Relaxed structures: BaSrMnO4

In BaSrMnO4, one Sr atom in 4 was replaced by Y, La or Pb. All runs used one cell of 28 atoms, in which the atoms and the lattice relaxed.

BaSrMnO4 (I4mm), spin-polarized, relaxed in HSEsol:
{"group": "I4mm", "cell": {"a": 3.806, "c": 12.779}, "sites": [["Ba", "2a", 0, 0, 0.9986], ["Mn", "2a", 0, 0, 0.6477], ["O", "2a", 0, 0, 0.4975], ["O", "2a", 0, 0, 0.7952], ["O", "4b", 0, 0.5, 0.1507], ["Sr", "2a", 0, 0, 0.2851]]}

Y substituting for Sr in BaSrMnO4 (I4mm), 1 in 4, spin-polarized, relaxed in r2SCAN:
28
Lattice="-1.936 1.936 -6.4619 7.7337 0.0037 0.0043 -0.0037 -7.7337 0.0043" pbc="T T T"
Ba -1.9 1.9 -6.442
Mn 3.864 -3.864 -4.577
O 0.006 -5.863 -4.48
O 3.854 -5.766 -4.469
Mn -0.008 -3.867 -4.537
O 5.766 -3.854 -4.469
O 1.951 -3.818 -4.486
O 3.818 -1.951 -4.486
Mn 3.867 0.008 -4.537
O 5.863 -0.006 -4.48
O 0.05 -1.872 -4.43
O 1.872 -0.05 -4.43
Mn -0.005 0.005 -4.32
Y 2.011 -2.011 -2.897
Sr 1.955 -5.767 -2.747
Sr 5.767 -5.767 -2.743
Sr 5.767 -1.955 -2.747
O 0.054 -3.832 -2.629
O 3.779 -3.779 -2.629
O 3.832 -0.054 -2.629
O -0.015 0.015 -2.541
O 1.947 -1.947 -0.724
O 5.801 -5.801 -0.062
O 1.929 -5.796 -0.018
Ba 0.039 -3.834 -0.011
Ba 3.831 -3.831 -0.026
O 5.796 -1.929 -0.018
Ba 3.834 -0.039 -0.011

Y substituting for Sr in BaSrMnO4 (I4mm), 1 in 4, spin-polarized, relaxed in PBEsol:
28
Lattice="-1.9178 1.9178 -6.3975 7.6565 0.001 0.0049 -0.001 -7.6565 0.0049" pbc="T T T"
Ba -1.884 1.884 -6.377
Mn -0.006 -3.827 -4.496
O 1.922 -3.782 -4.45
Mn 3.827 -3.827 -4.536
O 3.782 -1.922 -4.45
Mn 3.827 0.006 -4.496
O 0.005 -5.787 -4.432
O 3.818 -5.724 -4.425
O 5.724 -3.818 -4.425
O 0.047 -1.865 -4.4
O 1.865 -0.047 -4.4
O 5.787 -0.005 -4.432
Mn -0.005 0.005 -4.297
Y 1.985 -1.985 -2.852
Sr 1.935 -5.712 -2.714
Sr 5.713 -5.713 -2.71
Sr 5.712 -1.935 -2.714
O 0.066 -3.778 -2.585
O 3.735 -3.735 -2.591
O 3.778 -0.066 -2.585
O 0 0 -2.51
O 1.926 -1.926 -0.678
O 5.748 -5.748 -0.078
O 1.911 -5.74 -0.034
Ba 0.039 -3.796 -0.006
Ba 3.795 -3.795 -0.021
O 5.74 -1.911 -0.034
Ba 3.796 -0.039 -0.006

La substituting for Sr in BaSrMnO4 (I4mm), 1 in 4, spin-polarized, relaxed in r2SCAN:
28
Lattice="-1.95 1.95 -6.4018 7.7908 -0.0053 0.0012 0.0053 -7.7908 0.0012" pbc="T T T"
Ba 1.956 -5.84 -6.389
Ba 5.842 -5.842 -6.391
Ba 5.84 -1.956 -6.389
Mn -0.002 -3.898 -4.516
O 1.922 -3.861 -4.461
Mn 3.904 -3.904 -4.523
O 0.035 -1.97 -4.476
O 3.861 -1.922 -4.461
Mn -0.007 0.007 -4.528
O 1.97 -0.035 -4.476
Mn 3.898 0.002 -4.516
O 3.896 -5.878 -4.43
O 0.006 -5.813 -4.444
O 5.878 -3.896 -4.43
O 5.813 -0.006 -4.444
Sr 5.848 -5.848 -2.753
La 1.947 -1.947 -2.794
Sr 1.95 -5.845 -2.745
Sr 5.845 -1.95 -2.745
O 0.066 -3.828 -2.583
O 3.839 -3.839 -2.607
O 0.056 -0.056 -2.619
O 3.828 -0.066 -2.583
O 1.941 -1.941 -0.16
O 1.945 -5.852 -0.061
O 5.857 -5.857 -0.07
O 5.852 -1.945 -0.061
Ba 3.905 -3.905 -0.031

La substituting for Sr in BaSrMnO4 (I4mm), 1 in 4, spin-polarized, relaxed in PBEsol:
28
Lattice="-1.9297 1.9297 -6.3482 7.7111 -0.0035 0.0012 0.0035 -7.7111 0.0012" pbc="T T T"
Ba 1.934 -5.78 -6.332
Ba 5.781 -5.781 -6.334
Ba 5.78 -1.934 -6.332
Mn -0.003 -3.858 -4.482
Mn 3.863 -3.863 -4.484
Mn -0.007 0.007 -4.486
Mn 3.858 0.003 -4.482
O 0.004 -5.766 -4.412
O 3.856 -5.804 -4.394
O 5.804 -3.856 -4.394
O 1.913 -3.825 -4.429
O 0.031 -1.939 -4.442
O 3.825 -1.913 -4.429
O 1.939 -0.031 -4.442
O 5.766 -0.004 -4.412
La 1.93 -1.93 -2.759
Sr 1.928 -5.784 -2.716
Sr 5.788 -5.788 -2.724
Sr 5.784 -1.928 -2.716
O 0.066 -3.789 -2.552
O 3.794 -3.794 -2.57
O 0.055 -0.055 -2.581
O 3.789 -0.066 -2.552
O 1.921 -1.921 -0.186
O 1.923 -5.792 -0.071
O 5.796 -5.796 -0.082
O 5.792 -1.923 -0.071
Ba 3.863 -3.863 -0.024

Pb substituting for Sr in BaSrMnO4 (I4mm), 1 in 4, spin-polarized, relaxed in r2SCAN:
28
Lattice="-1.9283 1.9283 -6.5158 7.7131 -0.0005 0 0.0005 -7.7131 0" pbc="T T T"
O 0.016 -0.016 -6.421
O 0.011 -5.777 -4.577
O 3.846 -5.786 -4.609
Mn -0.018 -3.876 -4.59
Mn 3.876 -3.876 -4.605
O 5.786 -3.846 -4.609
Mn -0.017 0.017 -4.565
Mn 3.876 0.018 -4.59
O 5.777 -0.011 -4.577
O 1.928 -3.835 -4.51
O 0.023 -1.933 -4.48
O 3.835 -1.928 -4.51
O 1.933 -0.023 -4.48
Pb 1.929 -1.929 -2.892
Sr 1.931 -5.781 -2.805
Sr 5.784 -5.784 -2.808
Sr 5.781 -1.931 -2.805
O -0.066 -3.919 -2.683
O 3.924 -3.924 -2.693
O 3.919 0.066 -2.683
O -0.067 0.067 -2.645
O 1.944 -5.771 -0.03
O 5.771 -5.771 -0.025
Ba 0.012 -3.845 -0.038
Ba 3.847 -3.847 -0.031
O 5.771 -1.944 -0.03
Ba 0.013 -0.013 -0.047
Ba 3.845 -0.012 -0.038

Pb substituting for Sr in BaSrMnO4 (I4mm), 1 in 4, spin-polarized, relaxed in PBEsol:
28
Lattice="-1.9117 1.9117 -6.4477 7.6453 -0.0006 0.0003 0.0006 -7.6453 0.0003" pbc="T T T"
O 0.013 -0.013 -6.395
O 3.816 -5.735 -4.555
Mn 3.839 -3.839 -4.56
O 5.735 -3.816 -4.555
O 0.007 -5.728 -4.528
Mn -0.016 -3.839 -4.548
O 1.912 -3.809 -4.475
O 0.015 -1.916 -4.45
O 3.809 -1.912 -4.475
Mn -0.016 0.016 -4.526
O 1.916 -0.015 -4.45
Mn 3.839 0.016 -4.548
O 5.728 -0.007 -4.528
Sr 1.915 -5.73 -2.767
Sr 5.733 -5.733 -2.769
Pb 1.913 -1.913 -2.813
Sr 5.73 -1.915 -2.767
O -0.055 -3.876 -2.638
O 3.878 -3.878 -2.646
O -0.056 0.056 -2.607
O 3.876 0.055 -2.638
O 1.924 -5.723 -0.05
O 5.723 -5.723 -0.046
Ba 0.009 -3.813 -0.03
Ba 3.815 -3.815 -0.015
O 5.723 -1.924 -0.05
Ba 0.01 -0.01 -0.038
Ba 3.813 -0.009 -0.03

Pb substituting for Sr in BaSrMnO4 (I4mm), 1 in 4, spin-polarized, relaxed in HSE06:
28
Lattice="-1.9222 1.9222 -6.5214 7.6896 -0.0004 -0.0004 0.0004 -7.6896 -0.0004" pbc="T T T"
O 0.016 -0.016 -6.413
O 0.01 -5.76 -4.582
O 3.835 -5.769 -4.613
Mn -0.017 -3.864 -4.592
Mn 3.863 -3.863 -4.605
O 5.769 -3.835 -4.613
Mn -0.017 0.017 -4.569
Mn 3.864 0.017 -4.592
O 5.76 -0.01 -4.582
O 1.923 -3.824 -4.516
O 0.023 -1.928 -4.489
O 3.824 -1.923 -4.516
O 1.928 -0.023 -4.489
Pb 1.921 -1.921 -2.911
Sr 1.925 -5.764 -2.818
Sr 5.767 -5.767 -2.822
Sr 5.764 -1.925 -2.818
O -0.066 -3.907 -2.695
O 3.912 -3.912 -2.704
O -0.065 0.065 -2.654
O 3.907 0.066 -2.695
O 1.938 -5.753 -0.011
O 5.752 -5.752 -0.004
Ba 0.011 -3.834 -0.035
Ba 3.836 -3.836 -0.031
O 5.753 -1.938 -0.011
Ba 0.012 -0.012 -0.045
Ba 3.834 -0.011 -0.035

Pb substituting for Sr in BaSrMnO4 (I4mm), 1 in 4, spin-polarized, relaxed in HSEsol:
28
Lattice="-1.9034 1.9034 -6.4466 7.6146 -0.0004 -0.0004 0.0004 -7.6146 -0.0004" pbc="T T T"
O 0.015 -0.015 -6.35
O 3.799 -5.713 -4.556
Mn 3.824 -3.824 -4.556
O 5.713 -3.799 -4.556
O 0.01 -5.705 -4.528
Mn -0.016 -3.824 -4.541
O 1.904 -3.788 -4.471
O 3.788 -1.904 -4.471
Mn -0.016 0.016 -4.516
Mn 3.824 0.016 -4.541
O 5.705 -0.01 -4.528
O 0.021 -1.908 -4.442
O 1.908 -0.021 -4.442
Pb 1.905 -1.905 -2.857
Sr 1.906 -5.707 -2.775
Sr 5.711 -5.711 -2.779
Sr 5.707 -1.906 -2.775
O -0.06 -3.865 -2.659
O 3.868 -3.868 -2.669
O 3.865 0.06 -2.659
O -0.061 0.061 -2.621
O 1.917 -5.698 -0.021
O 5.698 -5.698 -0.018
Ba 0.011 -3.796 -0.037
Ba 3.797 -3.797 -0.033
O 5.698 -1.917 -0.021
Ba 0.012 -0.012 -0.045
Ba 3.796 -0.011 -0.037
